Relaxed structures: CH6F6N3As

Hydrostatic pressure was applied to CH6F6N3As. The atoms and the lattice relaxed at each pressure.

CH6F6N3As (R-3m), relaxed in r2SCAN+rVV10:
{"group": "R-3m", "cell": {"a": 8.292, "c": 15.801}, "sites": [["As", "3a", 0, 0, 0], ["As", "3b", 0, 0, 0.5], ["C", "6c", 0, 0, 0.247], ["F", "18h", 0.0988, 0.1976, 0.4364], ["F", "18h", 0.0991, 0.1982, 0.0635], ["H", "36i", 0.0241, 0.2568, 0.7524], ["N", "18h", 0.0925, 0.185, 0.753]]}

CH6F6N3As (R-3m), relaxed in HSE06+D3(BJ):
{"group": "R-3m", "cell": {"a": 8.358, "c": 16.71}, "sites": [["As", "3a", 0, 0, 0], ["As", "3b", 0, 0, 0.5], ["C", "6c", 0, 0, 0.2453], ["F", "18h", 0.0977, 0.1953, 0.44], ["F", "18h", 0.0978, 0.1956, 0.0599], ["H", "36i", 0.0238, 0.2542, 0.7538], ["N", "18h", 0.0915, 0.1829, 0.7547]]}

CH6F6N3As (R-3m), at 1.5 GPa, relaxed in r2SCAN+D3(BJ) (doubtful: two programs disagree under rVV10):
{"group": "R-3m", "cell": {"a": 8.212, "c": 15.355}, "sites": [["As", "3a", 0, 0, 0], ["As", "3b", 0, 0, 0.5], ["C", "6c", 0, 0, 0.2477], ["F", "18h", 0.0996, 0.1992, 0.4346], ["F", "18h", 0.1, 0.2, 0.0651], ["H", "36i", 0.0242, 0.2588, 0.7519], ["N", "18h", 0.0933, 0.1865, 0.7523]]}

CH6F6N3As (R-3m), at 1.5 GPa, relaxed in rVV10 (doubtful: two programs disagree under rVV10):
{"group": "R-3m", "cell": {"a": 8.273, "c": 15.5}, "sites": [["As", "3a", 0, 0, 0], ["As", "3b", 0, 0, 0.5], ["C", "6c", 0, 0, 0.2474], ["F", "18h", 0.1012, 0.2023, 0.4336], ["F", "18h", 0.1017, 0.2034, 0.066], ["H", "36i", 0.0244, 0.2594, 0.7522], ["N", "18h", 0.0934, 0.1868, 0.7527]]}

CH6F6N3As (R-3m), at 1.5 GPa, relaxed in r2SCAN+rVV10:
{"group": "R-3m", "cell": {"a": 8.193, "c": 15.219}, "sites": [["As", "3a", 0, 0, 0], ["As", "3b", 0, 0, 0.5], ["C", "6c", 0, 0, 0.2479], ["F", "18h", 0.0999, 0.1997, 0.434], ["F", "18h", 0.1003, 0.2006, 0.0657], ["H", "36i", 0.0242, 0.2595, 0.7517], ["N", "18h", 0.0935, 0.187, 0.7522]]}

CH6F6N3As (R-3m), at 1.5 GPa, relaxed in HSE06+D3(BJ):
{"group": "R-3m", "cell": {"a": 8.247, "c": 15.738}, "sites": [["As", "3a", 0, 0, 0], ["As", "3b", 0, 0, 0.5], ["C", "6c", 0, 0, 0.2471], ["F", "18h", 0.0988, 0.1976, 0.4364], ["F", "18h", 0.0991, 0.1982, 0.0634], ["H", "36i", 0.0239, 0.2571, 0.7525], ["N", "18h", 0.0926, 0.1851, 0.7529]]}

CH6F6N3As (R-3m), at 3 GPa, relaxed in r2SCAN+D3(BJ) (doubtful: two programs disagree under rVV10):
{"group": "R-3m", "cell": {"a": 8.132, "c": 14.956}, "sites": [["As", "3a", 0, 0, 0], ["As", "3b", 0, 0, 0.5], ["C", "6c", 0, 0, 0.2482], ["F", "18h", 0.1005, 0.2009, 0.433], ["F", "18h", 0.101, 0.2019, 0.0667], ["H", "36i", 0.0243, 0.2609, 0.7515], ["N", "18h", 0.0941, 0.1881, 0.7518]]}

CH6F6N3As (R-3m), at 3 GPa, relaxed in rVV10 (doubtful: two programs disagree under rVV10):
{"group": "R-3m", "cell": {"a": 8.196, "c": 15.092}, "sites": [["As", "3a", 0, 0, 0], ["As", "3b", 0, 0, 0.5], ["C", "6c", 0, 0, 0.2479], ["F", "18h", 0.1019, 0.2039, 0.432], ["F", "18h", 0.1026, 0.2052, 0.0676], ["H", "36i", 0.0245, 0.2614, 0.7518], ["N", "18h", 0.0942, 0.1883, 0.7522]]}

CH6F6N3As (R-3m), at 3 GPa, relaxed in r2SCAN+rVV10:
{"group": "R-3m", "cell": {"a": 8.117, "c": 14.854}, "sites": [["As", "3a", 0, 0, 0], ["As", "3b", 0, 0, 0.5], ["C", "6c", 0, 0, 0.2483], ["F", "18h", 0.1007, 0.2013, 0.4326], ["F", "18h", 0.1012, 0.2024, 0.0671], ["H", "36i", 0.0243, 0.2616, 0.7514], ["N", "18h", 0.0943, 0.1886, 0.7517]]}

CH6F6N3As (R-3m), at 3 GPa, relaxed in HSE06+D3(BJ):
{"group": "R-3m", "cell": {"a": 8.159, "c": 15.238}, "sites": [["As", "3a", 0, 0, 0], ["As", "3b", 0, 0, 0.5], ["C", "6c", 0, 0, 0.2477], ["F", "18h", 0.0998, 0.1995, 0.4345], ["F", "18h", 0.1001, 0.2002, 0.0653], ["H", "36i", 0.024, 0.2594, 0.7519], ["N", "18h", 0.0935, 0.1869, 0.7523]]}

CH6F6N3As (R-3m), at 4.5 GPa, relaxed in r2SCAN+D3(BJ) (doubtful: two programs disagree under rVV10):
{"group": "R-3m", "cell": {"a": 8.066, "c": 14.668}, "sites": [["As", "3a", 0, 0, 0], ["As", "3b", 0, 0, 0.5], ["C", "6c", 0, 0, 0.2484], ["F", "18h", 0.1012, 0.2023, 0.4318], ["F", "18h", 0.1018, 0.2035, 0.0679], ["H", "36i", 0.0244, 0.2627, 0.7514], ["N", "18h", 0.0947, 0.1895, 0.7516]]}

CH6F6N3As (R-3m), at 4.5 GPa, relaxed in rVV10 (doubtful: two programs disagree under rVV10):
{"group": "R-3m", "cell": {"a": 8.132, "c": 14.793}, "sites": [["As", "3a", 0, 0, 0], ["As", "3b", 0, 0, 0.5], ["C", "6c", 0, 0, 0.2482], ["F", "18h", 0.1026, 0.2052, 0.4307], ["F", "18h", 0.1034, 0.2067, 0.0687], ["H", "36i", 0.0246, 0.2631, 0.7516], ["N", "18h", 0.0948, 0.1896, 0.7518]]}

CH6F6N3As (R-3m), at 4.5 GPa, relaxed in r2SCAN+rVV10:
{"group": "R-3m", "cell": {"a": 8.053, "c": 14.585}, "sites": [["As", "3a", 0, 0, 0], ["As", "3b", 0, 0, 0.5], ["C", "6c", 0, 0, 0.2485], ["F", "18h", 0.1013, 0.2027, 0.4314], ["F", "18h", 0.102, 0.204, 0.0682], ["H", "36i", 0.0244, 0.2633, 0.7513], ["N", "18h", 0.0949, 0.1899, 0.7515]]}

CH6F6N3As (R-3m), at 4.5 GPa, relaxed in HSE06+D3(BJ):
{"group": "R-3m", "cell": {"a": 8.087, "c": 14.894}, "sites": [["As", "3a", 0, 0, 0], ["As", "3b", 0, 0, 0.5], ["C", "6c", 0, 0, 0.248], ["F", "18h", 0.1005, 0.201, 0.4331], ["F", "18h", 0.1009, 0.2019, 0.0666], ["H", "36i", 0.0241, 0.2614, 0.7518], ["N", "18h", 0.0942, 0.1884, 0.7519]]}

CH6F6N3As (R-3m), at 6 GPa, relaxed in r2SCAN+D3(BJ) (doubtful: two programs disagree under rVV10):
{"group": "R-3m", "cell": {"a": 8.01, "c": 14.44}, "sites": [["As", "3a", 0, 0, 0], ["As", "3b", 0, 0, 0.5], ["C", "6c", 0, 0, 0.2486], ["F", "18h", 0.1018, 0.2035, 0.4309], ["F", "18h", 0.1024, 0.2049, 0.0688], ["H", "36i", 0.0245, 0.2643, 0.7513], ["N", "18h", 0.0953, 0.1906, 0.7514]]}

CH6F6N3As (R-3m), at 6 GPa, relaxed in rVV10 (doubtful: two programs disagree under rVV10):
{"group": "R-3m", "cell": {"a": 8.078, "c": 14.561}, "sites": [["As", "3a", 0, 0, 0], ["As", "3b", 0, 0, 0.5], ["C", "6c", 0, 0, 0.2484], ["F", "18h", 0.1032, 0.2063, 0.4298], ["F", "18h", 0.104, 0.208, 0.0696], ["H", "36i", 0.0246, 0.2646, 0.7515], ["N", "18h", 0.0954, 0.1907, 0.7517]]}

CH6F6N3As (R-3m), at 6 GPa, relaxed in r2SCAN+rVV10:
{"group": "R-3m", "cell": {"a": 7.999, "c": 14.37}, "sites": [["As", "3a", 0, 0, 0], ["As", "3b", 0, 0, 0.5], ["C", "6c", 0, 0, 0.2487], ["F", "18h", 0.1019, 0.2039, 0.4306], ["F", "18h", 0.1026, 0.2053, 0.0691], ["H", "36i", 0.0245, 0.2648, 0.7512], ["N", "18h", 0.0955, 0.191, 0.7513]]}

CH6F6N3As (R-3m), at 6 GPa, relaxed in HSE06+D3(BJ):
{"group": "R-3m", "cell": {"a": 8.027, "c": 14.628}, "sites": [["As", "3a", 0, 0, 0], ["As", "3b", 0, 0, 0.5], ["C", "6c", 0, 0, 0.2483], ["F", "18h", 0.1011, 0.2023, 0.432], ["F", "18h", 0.1017, 0.2033, 0.0677], ["H", "36i", 0.0242, 0.263, 0.7516], ["N", "18h", 0.0948, 0.1896, 0.7517]]}
